Relaxed structures: ZnS

Biaxial strain was applied to ZnS in the (10-10) plane. Positive strain is tensile. The atoms and the rest of the lattice relaxed, so that the only stress is the imposed one.

ZnS (P63mc), +1% biaxial strain in the (10-10) plane, relaxed in PBE:
{"group": "Cmc2_1", "cell": {"a": 3.887, "b": 6.616, "c": 31.761}, "sites": [["S", "4a", 0, 0.0019, 0.8748], ["S", "4a", 0, 0.0032, 0.0749], ["S", "4a", 0, 0.3319, 0.6748], ["S", "4a", 0, 0.3333, 0.2748], ["S", "4a", 0, 0.3393, 0.975], ["Zn", "4a", 0, 0.0021, 0.8001], ["Zn", "4a", 0, 0.0037, 0.0002], ["Zn", "4a", 0, 0.3323, 0.6002], ["Zn", "4a", 0, 0.3327, 0.2001], ["Zn", "4a", 0, 0.3373, 0.9001]]}

ZnS (P63mc), +2% biaxial strain in the (10-10) plane, relaxed in PBE:
{"group": "Cmc2_1", "cell": {"a": 3.925, "b": 6.566, "c": 32.076}, "sites": [["S", "4a", 0, 0.0088, 0.8746], ["S", "4a", 0, 0.0107, 0.0748], ["S", "4a", 0, 0.3292, 0.6747], ["S", "4a", 0, 0.3309, 0.2747], ["S", "4a", 0, 0.3509, 0.9748], ["Zn", "4a", 0, 0.0068, 0.8002], ["Zn", "4a", 0, 0.0132, 0.0003], ["Zn", "4a", 0, 0.327, 0.6003], ["Zn", "4a", 0, 0.3331, 0.2002], ["Zn", "4a", 0, 0.3465, 0.9003]]}

ZnS (P63mc), +3% biaxial strain in the (10-10) plane, relaxed in PBE:
{"group": "Cmc2_1", "cell": {"a": 3.964, "b": 6.52, "c": 32.39}, "sites": [["S", "4a", 0, 0.0127, 0.6254], ["S", "4a", 0, 0.0157, 0.4253], ["S", "4a", 0, 0.3272, 0.8254], ["S", "4a", 0, 0.33, 0.2254], ["S", "4a", 0, 0.3589, 0.5253], ["Zn", "4a", 0, 0.0098, 0.6997], ["Zn", "4a", 0, 0.0192, 0.4996], ["Zn", "4a", 0, 0.324, 0.8996], ["Zn", "4a", 0, 0.3331, 0.2997], ["Zn", "4a", 0, 0.3524, 0.5996]]}

ZnS (P63mc), +3% biaxial strain in the (10-10) plane, other dimensions held, relaxed in PBE:
{"group": "Cmc2_1", "cell": {"a": 3.964, "b": 6.666, "c": 32.39}, "sites": [["S", "4a", 0, 0.0057, 0.6253], ["S", "4a", 0, 0.0075, 0.4252], ["S", "4a", 0, 0.3303, 0.8252], ["S", "4a", 0, 0.3321, 0.2252], ["S", "4a", 0, 0.3459, 0.5251], ["Zn", "4a", 0, 0.0045, 0.6999], ["Zn", "4a", 0, 0.0092, 0.4997], ["Zn", "4a", 0, 0.3292, 0.8998], ["Zn", "4a", 0, 0.3331, 0.2998], ["Zn", "4a", 0, 0.3423, 0.5998]]}
